Monoclinic Ag4InGaB2S8 from first principles

This crystal was modelled from Ag2GaBS4 (I-4) by replacing 50% of the Ga by Al in an ordered pattern, then replacing Al by In.

HSE06: hybrid DFT (VASP), gave the structure
r2SCAN: meta-GGA DFT (VASP), relaxed for itself
MACE-MPA-0: machine-learned potential, relaxed for itself

Computing times, on virtual CPUs of a shared Intel Xeon server
Method | k-points | One run
HSE06 (VASP) | 3×3×2 | 15 min on 16 CPUs
r2SCAN (VASP) | 5×5×4 | 3.3 min on 6 CPUs
SCAN+rVV10 (VASP) | 5×5×4 | 6.7 min on 4 CPUs
mBJ (VASP) | 5×5×4 | 4.8 min on 4 CPUs
HSE03 (VASP) | 3×3×2 | 4.6 min on 16 CPUs
MACE-MPA-0 | n/a | under 1 s on 1 CPU
One run is the wall time to compute the 16-atom cell from scratch, at fixed geometry with those k-points, plus any analysis of its bands, orbitals and charges, which differs between methods. Semilocal runs correct the energies, forces and stresses of HSE06 (VASP) for a coarse k-mesh, and a single run's time leaves them out.

The formation energy's elemental references include the S8 molecule. The HSE06 k-mesh is coarse, which can put its gap about 0.05 eV off.

The crystal is monoclinic (C2). Its primitive cell in extended XYZ format, in Å:
16
Lattice="-2.8186 2.8182 -4.9125 2.8186 -2.8182 -4.9125 -5.6454 -5.6447 0" pbc="T T T"
B -5.571 -2.83 -7.371
B -0.075 -2.814 -7.371
S -3.97 -6.751 -3.468
S -4.064 -1.039 -3.597
S -3.815 -4.429 -1.356
S -1.16 -1.646 -6.315
S -1.582 -4.606 -3.597
S -1.676 1.106 -3.468
S -4.485 -3.999 -6.315
S -1.83 -1.215 -1.356
In 0 0 -4.901
Ga -2.823 -2.822 -0.018
Ag 0 0 -0.061
Ag -2.823 -2.822 -4.845
Ag -5.569 -2.851 -2.456
Ag -0.076 -2.794 -2.456

Property | HSE06 | r2SCAN | MACE-MPA-0
Band gap (eV) | 2.49 | 1.76 | n/a
Formation energy (eV/atom) | −0.448 | −0.470 | −0.351
Volume per atom (Å³) | 19.54 | 19.45 | 19.97
Bulk modulus (GPa) | n/a | n/a | 65

In HSE06 the gap is indirect; the conduction edge is mainly S s and Ag s. LDA in the program GPAW disagrees on the band gap, giving 1.11 eV.

At 0 K, MACE-MPA-0 finds no imaginary vibration in a supercell of 64 atoms.